Relaxed structures: Fe

In pure Fe, one Fe atom in 32 was replaced by Ti or Ni. All runs used one cell of 32 atoms, in which the atoms and the lattice relaxed.

Ti substituting for Fe in Fe (Im-3m), 1 in 32, spin-polarized, relaxed in PBEsol (VASP) (doubtful):
{"group": "Fm-3m", "cell": {"a": 11.182}, "sites": [["Fe", "4b", 0, 0, 0.5], ["Fe", "8c", 0.25, 0.25, 0.25], ["Fe", "24d", 0, 0.25, 0.25], ["Fe", "24e", 0, 0, 0.2506], ["Fe", "32f", 0.1247, 0.1247, 0.3753], ["Fe", "32f", 0.1268, 0.1268, 0.1268], ["Ti", "4a", 0, 0, 0]]}
